Relaxed structures: Sr2La2CuAgO8

In Sr2La2CuAgO8, every La atom was replaced by Y, Pr or Sm. Each began in the structure of Sr2La2CuAgO8, and the atoms and the lattice relaxed within its symmetry.

Sr2Y2CuAgO8 (Amm2), unstable to distortion according to a learned potential, relaxed in PBEsol (VASP) (doubtful: the result may have an error that comes from the set-up or the analysis):
{"group": "Amm2", "cell": {"a": 5.435, "b": 5.448, "c": 12.221}, "sites": [["Ag", "2b", 0.5, 0, 0.1365], ["Cu", "2a", 0, 0, 0.6449], ["O", "2a", 0, 0, 0.4575], ["O", "2a", 0, 0, 0.8096], ["O", "2b", 0.5, 0, 0.3093], ["O", "2b", 0.5, 0, 0.956], ["O", "8f", 0.2415, 0.2401, 0.6568], ["Sr", "2a", 0, 0, 0.9988], ["Sr", "2b", 0.5, 0, 0.4991], ["Y", "2a", 0, 0, 0.2813], ["Y", "2b", 0.5, 0, 0.7782]]}
